Relaxed structures: Cd3TeO6

The amount of In in Cd3TeO6 was varied, by putting it in place of one Cd atom (7-fold site) in cells of 40 and 20 atoms. In each cell the atoms and the lattice relaxed.

In substituting for Cd (7-fold site) in Cd3TeO6 (P21/c), 8.33% In, relaxed in PBEsol (VASP):
40
Lattice="-5.5333 5.6738 0.0036 -5.5284 -5.6691 -0.0037 0.0069 0.0052 8.1155" pbc="T T T"
Te -5.579 -0.053 0.046
Cd -8.299 2.831 0.031
Cd -2.785 2.793 0.014
O -9.439 0.988 0.334
O -3.918 0.905 0.412
O -4.733 -1.745 0.696
O -4.618 4.072 0.675
O -6.224 0.417 1.845
O -0.609 0.541 1.794
Cd -8.41 -0.268 1.942
Cd -2.771 -0.218 1.983
Cd -5.463 2.567 2.119
In -5.46 -3.094 2.243
O -7.528 -2.406 2.214
O -7.602 3.333 2.258
O -9.3 1.37 3.269
O -3.675 1.293 3.361
O -4.282 3.921 3.543
O -4.371 -1.767 3.588
Te -8.259 -2.802 4.039
Te -2.748 -2.783 4.052
Cd -5.52 0.042 4.102
Cd -5.532 5.637 4.13
O -6.54 -3.73 4.295
O -6.656 1.9 4.442
O -7.359 -1.21 4.735
O -1.881 -1.178 4.74
O -3.431 -3.271 5.828
O -3.384 2.387 5.837
Cd -5.597 -2.587 6.042
Cd -5.563 3.035 6.07
Cd -2.751 0.229 6.241
Cd -8.234 0.267 6.197
O -10.398 -0.492 6.292
O -4.892 -0.474 6.351
O -6.49 -4.13 7.36
O -6.458 1.566 7.469
O -7.198 -1.009 7.737
O -1.626 -1.005 7.78
Te -5.527 5.665 8.093

In substituting for Cd (7-fold site) in Cd3TeO6 (P21/c), 16.7% In, relaxed in PBEsol (VASP):
20
Lattice="5.5561 -0.0079 0.0027 -0.0081 5.6644 -0.0021 0.0109 -0.0031 8.1515" pbc="T T T"
Te 5.5 5.576 0.021
Cd 2.766 2.763 0.053
O 1.633 0.867 0.356
O 0.777 3.874 0.674
O 4.917 0.509 1.843
Cd 2.719 5.434 2.003
O 3.56 3.298 2.224
In 0.065 2.566 2.26
O 1.777 1.391 3.277
O 1.224 3.957 3.498
Te 2.821 2.915 4.057
Cd 0.009 0.005 4.196
O 4.576 2.017 4.323
O 3.618 4.584 4.683
O 2.185 2.38 5.85
Cd 0.009 2.977 6.146
Cd 2.785 0.213 6.297
O 0.626 5.113 6.355
O 4.594 1.487 7.434
O 3.86 4.619 7.819
